Computed properties of Ag4Cd2SnGeS8 (Pm)

Ag4Cd2SnGeS8 was derived from Ag2CdGeS4 (Pmn21) by replacing 50% of the Ge by Sn in an ordered pattern.

The geometry is from HSE06 (VASP, 500 eV cutoff) under symmetry constraints. Values from r2SCAN (VASP) follow a separate relaxation.

Computing times, on virtual CPUs of a shared Intel Xeon server
Method | k-points | One run
HSE06 (VASP) | 3×3×3 | not given
r2SCAN (VASP) | 4×4×4 | not given
TASK (GPAW) | 4×4×4 | 3.7 min on 8 CPUs
LC-ωPBE (VASP) | 2×2×2 | not given
G0W0@HSE06 (VASP) | 1×1×2 | not given
evGW@r2SCAN (VASP) | 1×1×2 | not given
One run is the wall time to compute the 16-atom cell from scratch, at fixed geometry with those k-points, plus any analysis of its bands, orbitals and charges, which differs between methods. Semilocal runs correct the energies, forces and stresses of HSE06 (VASP) for a coarse k-mesh, and a single run's time leaves them out.

The formation energy's elemental references include the S8 molecule. The HSE06 k-mesh is coarse, which can put its gap about 0.05 eV off.

data_Ag4Cd2SnGeS8
_symmetry_space_group_name_H-M 'Pm'
_symmetry_Int_Tables_number 6
_cell_length_a 6.716
_cell_length_b 7.963
_cell_length_c 7.191
_cell_angle_alpha 90
_cell_angle_beta 90.22
_cell_angle_gamma 90
loop_
_atom_site_label
_atom_site_fract_x
_atom_site_fract_y
_atom_site_fract_z
S1 0.1338 0 0.3561
S2 0.6395 0.5 0.6181
S3 0.6563 0 0.6772
S4 0.188 0.5 0.3274
S5 0.1276 0.2441 0.8345
S6 0.6239 0.2726 0.1757
Sn1 0.0134 0 0.669
Ge1 0.5191 0.5 0.3303
Ag1 0.0019 0.255 0.1723
Ag2 0.5084 0.2641 0.8324
Cd1 0.5152 0 0.3496
Cd2 0.0221 0.5 0.6428

At 0 K, the machine-learned potential PET-OMAD-S finds no imaginary vibration in a supercell of 32 atoms.

Property | Method and value
Band gap (eV) | HSE06 gives 1.64, r2SCAN gives 0.89
Formation energy (eV/atom) | HSE06 gives −0.439, r2SCAN gives −0.452
Volume per atom (Å³) | HSE06 gives 24.04, r2SCAN gives 23.76

In HSE06 the gap is direct; the valence edge is mainly S p and Ag d. evGW@r2SCAN tends to overestimate gaps. The self-consistent evGW@r2SCAN in the program VASP gives a band gap of 1.55 eV. LC-ωPBE typically makes a semiconductor's gap 4.5 eV too wide. The hybrid LC-ωPBE in the program VASP disagrees on the band gap, giving 6.60 eV. PBEsol in the program VASP disagrees on the band gap, giving 0.36 eV.